Crystal record: Sc3CoSi2Ge (Pnma)

The starting structure is that of Sc3PtSi3 (Pnma), with Pt replaced by Co, and the Si on one of its sites replaced by Ge.

VASP relaxed the atoms and the lattice in PBE, with PBE PAW potentials (Si, Sc_sv, Co, Ge_d), a 520 eV cutoff, Gaussian smearing of 0.1 eV and 2×7×3 k-points along the computed cell's own vectors. The spins are collinear and spin–orbit coupling is left out, so no moment has an orbital part. An atom's moment is the part within a sphere round it, so the atoms' moments needn't add up to the cell's.

Computing times, on virtual CPUs of a shared Intel Xeon server
Method | k-points | Work | Runs | Total CPU time
PBE (VASP) | 2×7×3 | 1 cell of 28 atoms, relaxed | 5 | 5.7 h
A total includes any relaxation, mostly from another method's geometry, and further runs for band edges, spin states, other properties or references, whose cells and meshes can differ.

The PBE formation energy is against the pure elements, each relaxed by the same method, and has no fitted corrections. In a test on known compounds, such values lay typically 0.05 eV per atom from measured enthalpies, and over 0.18 in one case of ten. It doesn't show whether the crystal is stable against other compounds.

The crystal is orthorhombic, Pnma (No. 62), with a = 11.660 Å, b = 4.023 Å, c = 10.112 Å. These and the sites are of the conventional cell, and the computed one has 28 atoms.

Element | Site | Position | Spin moment in PBE (μB)
Si | 4c | 0.1624, 1/4, 0.7438 | 0.00
Si | 4c | 0.0447, 3/4, 0.3021 | 0.00
Sc | 4c | 0.4753, 1/4, 0.3785 | 0.00
Sc | 4c | 0.4024, 1/4, 0.0795 | 0.00
Sc | 4c | 0.1985, 1/4, 0.3383 | 0.00
Co | 4c | 0.1743, 3/4, 0.1184 | 0.00
Ge | 4c | 0.1788, 1/4, 0.9939 | 0.00

Property | Method and value
Net spin moment of the 28-atom cell | PBE gives 0.00 μB
Formation energy | PBE gives −0.787 eV/atom
Volume | PBE gives 16.94 Å³ per atom

In PBE the state given has no atom with a moment of 0.1 μB or more, and no gap or one of under 0.1 eV. Its spins started with sizes of 2.5 μB on Co. The crystal was first relaxed from a start with parallel spins, and two other patterns of signs were then tried at that geometry. Both ended with much the same moments as the first. An order that wasn't tried may lie lower. The relaxation kept the symmetry of the atoms and their starting spins. Any distortions of under 0.02 Å were then averaged out.